Relaxed structures: NiMoO4

Films of NiMoO4 with (110) faces were cut to different thicknesses. Each has the bulk's composition, and bare surfaces. Indices refer to the conventional cell of the ordered crystal (Cmcm). The in-plane lattice was held at the bulk's, and all atoms relaxed.

NiMoO4 (Cmcm), spin-polarized, relaxed in PBEsol:
{"group": "Cmcm", "cell": {"a": 5.633, "b": 8.488, "c": 6.149}, "sites": [["Mo", "4c", 0, 0.3541, 0.75], ["Ni", "4a", 0, 0, 0], ["O", "8f", 0, 0.2316, 0.5232], ["O", "8g", 0.2374, 0.0209, 0.25]]}

NiMoO4 (Cmcm), spin-polarized, relaxed in r2SCAN:
{"group": "Cmcm", "cell": {"a": 5.678, "b": 8.533, "c": 6.191}, "sites": [["Mo", "4c", 0, 0.3548, 0.75], ["Ni", "4a", 0, 0, 0], ["O", "8f", 0, 0.2345, 0.5239], ["O", "8g", 0.2401, 0.0214, 0.25]]}

The (110) surface of NiMoO4 (Cmcm), 4.7 Å film, spin-polarized, relaxed in HSE06:
12
Lattice="6.2988 0 0 0 5.1597 0 0 0 16.3245" pbc="T T F"
O 3.285 0.21 7.003
O 6.163 0.21 7.003
O 1.575 3.169 7.173
O 4.724 2.99 7.501
Mo 4.724 4.799 7.824
Ni 0 2.004 8.162
Ni 3.149 2.004 8.162
Mo 1.575 4.37 8.5
O 1.575 1.019 8.824
O 4.724 0.84 9.151
O 0.136 3.799 9.322
O 3.013 3.799 9.322

The (110) surface of NiMoO4 (Cmcm), 4.7 Å film, spin-polarized, relaxed in PBEsol:
12
Lattice="6.1495 0 0 0 5.0937 0 0 0 16.3245" pbc="T T F"
O 3.115 0.186 7.05
O 6.109 0.186 7.05
O 1.537 3.024 7.155
O 4.612 2.92 7.419
Mo 4.612 4.73 7.872
Ni 0 1.979 8.162
Ni 3.075 1.979 8.162
Mo 1.537 4.321 8.452
O 1.537 1.037 8.905
O 4.612 0.934 9.169
O 0.04 3.772 9.274
O 3.034 3.772 9.274

The (110) surface of NiMoO4 (Cmcm), 4.7 Å film, spin-polarized, relaxed in r2SCAN:
12
Lattice="6.1906 0 0 0 5.1248 0 0 0 16.3245" pbc="T T F"
O 3.165 0.199 7.026
O 6.121 0.199 7.026
O 1.548 3.089 7.174
O 4.643 2.95 7.423
Mo 4.643 4.757 7.836
Ni 0 1.991 8.162
Ni 3.095 1.991 8.162
Mo 1.548 4.35 8.489
O 1.548 1.032 8.902
O 4.643 0.892 9.15
O 0.069 3.783 9.299
O 3.026 3.783 9.299

The (110) surface of NiMoO4 (Cmcm), 9.4 Å film, spin-polarized, relaxed in HSE06:
24
Lattice="6.2988 0 0 0 5.1597 0 0 0 21.0182" pbc="T T F"
Mo 4.724 4.647 6.585
O 3.315 0.398 6.93
O 6.133 0.398 6.93
O 1.575 2.636 7.07
O 4.724 2.953 7.098
Ni 0.07 2.043 8.125
Ni 3.08 2.043 8.125
O 1.575 1.053 9.234
O 4.724 1.434 9.342
O 0.181 3.718 9.286
O 2.968 3.718 9.286
Mo 1.575 4.543 9.878
Mo 4.724 1.471 11.14
O 3.331 2.295 11.732
O 6.118 2.295 11.732
O 1.575 4.58 11.677
O 4.724 4.961 11.784
Ni 3.219 3.971 12.893
Ni 6.229 3.971 12.893
O 1.575 3.06 13.92
O 4.724 3.378 13.948
O 0.165 0.455 14.088
O 2.984 0.455 14.088
Mo 1.575 1.366 14.433

The (110) surface of NiMoO4 (Cmcm), 9.4 Å film, spin-polarized, relaxed in PBEsol:
24
Lattice="6.1495 0 0 0 5.0937 0 0 0 21.0182" pbc="T T F"
Mo 4.612 4.593 6.637
O 3.203 0.435 6.993
O 6.021 0.435 6.993
O 1.537 2.628 7.147
O 4.612 2.878 7.141
Ni 0.101 2.043 8.117
Ni 2.973 2.043 8.117
O 1.537 1.1 9.246
O 4.612 1.399 9.319
O 0.125 3.659 9.295
O 2.95 3.659 9.295
Mo 1.537 4.497 9.89
Mo 4.612 1.439 11.128
O 3.2 2.278 11.723
O 6.024 2.278 11.723
O 1.537 4.538 11.699
O 4.612 4.837 11.773
Ni 3.176 3.893 12.901
Ni 6.048 3.893 12.901
O 1.537 3.059 13.877
O 4.612 3.309 13.872
O 0.128 0.408 14.025
O 2.946 0.408 14.025
Mo 1.537 1.343 14.381

The (110) surface of NiMoO4 (Cmcm), 9.4 Å film, spin-polarized, relaxed in r2SCAN:
24
Lattice="6.1906 0 0 0 5.1248 0 0 0 21.0182" pbc="T T F"
Mo 4.643 4.624 6.601
O 3.226 0.416 6.97
O 6.06 0.416 6.97
O 1.548 2.653 7.109
O 4.643 2.911 7.103
Ni 0.087 2.05 8.119
Ni 3.008 2.05 8.119
O 1.548 1.091 9.252
O 4.643 1.41 9.319
O 0.136 3.697 9.294
O 2.959 3.697 9.294
Mo 1.548 4.525 9.89
Mo 4.643 1.448 11.128
O 3.231 2.276 11.724
O 6.055 2.276 11.724
O 1.548 4.562 11.7
O 4.643 4.881 11.766
Ni 3.182 3.923 12.899
Ni 6.103 3.923 12.899
O 1.548 3.062 13.915
O 4.643 3.319 13.909
O 0.131 0.432 14.048
O 2.964 0.432 14.048
Mo 1.548 1.349 14.417

The (110) surface of NiMoO4 (Cmcm), 14.1 Å film, spin-polarized, relaxed in HSE06:
36
Lattice="6.2988 0 0 0 5.1597 0 0 0 25.7119" pbc="T T F"
Mo 4.724 4.635 6.567
O 3.316 0.388 6.912
O 6.132 0.388 6.912
O 1.575 2.626 7.041
O 4.724 2.939 7.077
Ni 0.066 2.035 8.103
Ni 3.084 2.035 8.103
O 1.575 1.057 9.198
O 0.179 3.719 9.243
O 2.971 3.719 9.243
O 4.724 1.431 9.353
Mo 1.575 4.543 9.827
Mo 4.724 1.482 11.155
O 1.575 4.585 11.624
O 3.341 2.331 11.727
O 6.107 2.331 11.727
O 4.724 4.968 11.817
Ni 0 4.009 12.856
Ni 3.149 4.009 12.856
O 1.575 3.05 13.895
O 0.192 0.527 13.985
O 2.958 0.527 13.985
O 4.724 3.433 14.088
Mo 1.575 1.376 14.557
Mo 4.724 3.475 15.885
O 1.575 1.427 16.359
O 4.724 1.801 16.514
O 3.328 4.299 16.469
O 6.12 4.299 16.469
Ni 3.215 0.823 17.609
Ni 6.233 0.823 17.609
O 1.575 5.079 18.635
O 4.724 0.233 18.671
O 0.167 2.47 18.8
O 2.983 2.47 18.8
Mo 1.575 3.383 19.145

The (110) surface of NiMoO4 (Cmcm), 14.1 Å film, spin-polarized, relaxed in PBEsol:
36
Lattice="6.1495 0 0 0 5.0937 0 0 0 25.7119" pbc="T T F"
Mo 4.612 4.595 6.64
O 3.205 0.439 6.997
O 6.019 0.439 6.997
O 1.537 2.632 7.14
O 4.612 2.878 7.142
Ni 0.098 2.049 8.116
Ni 2.977 2.049 8.116
O 1.537 1.117 9.235
O 0.122 3.673 9.279
O 2.953 3.673 9.279
O 4.612 1.413 9.352
Mo 1.537 4.51 9.863
Mo 4.612 1.462 11.167
O 1.537 4.563 11.675
O 3.218 2.328 11.751
O 6.007 2.328 11.751
O 4.612 4.858 11.83
Ni 0 3.958 12.856
Ni 3.075 3.958 12.856
O 1.537 3.057 13.882
O 0.143 0.494 13.961
O 2.932 0.494 13.961
O 4.612 3.353 14.037
Mo 1.537 1.36 14.545
Mo 4.612 3.405 15.849
O 1.537 1.409 16.36
O 3.197 4.242 16.433
O 6.028 4.242 16.433
O 4.612 1.705 16.477
Ni 3.172 0.772 17.596
Ni 6.052 0.772 17.596
O 4.612 0.19 18.572
O 1.537 5.037 18.569
O 0.13 2.383 18.715
O 2.945 2.383 18.715
Mo 1.537 3.32 19.071

The (110) surface of NiMoO4 (Cmcm), 14.1 Å film, spin-polarized, relaxed in r2SCAN:
36
Lattice="6.1906 0 0 0 5.1248 0 0 0 25.7119" pbc="T T F"
Mo 4.643 4.627 6.587
O 3.228 0.421 6.955
O 6.058 0.421 6.955
O 1.548 2.657 7.087
O 4.643 2.913 7.087
Ni 0.082 2.057 8.103
Ni 3.013 2.057 8.103
O 1.548 1.111 9.223
O 4.643 1.424 9.334
O 0.133 3.713 9.26
O 2.962 3.713 9.26
Mo 1.548 4.541 9.844
Mo 4.643 1.471 11.149
O 3.244 2.323 11.73
O 6.041 2.323 11.73
O 1.548 4.591 11.654
O 4.643 4.903 11.807
Ni 0 3.982 12.856
Ni 3.095 3.982 12.856
O 1.548 3.06 13.905
O 0.149 0.516 13.982
O 2.946 0.516 13.982
O 4.643 3.372 14.058
Mo 1.548 1.367 14.563
Mo 4.643 3.423 15.867
O 1.548 1.414 16.378
O 4.643 1.728 16.489
O 3.228 4.251 16.452
O 6.058 4.251 16.452
Ni 3.178 0.782 17.609
Ni 6.108 0.782 17.609
O 4.643 0.182 18.625
O 1.548 5.05 18.625
O 0.132 2.418 18.757
O 2.963 2.418 18.757
Mo 1.548 3.336 19.125
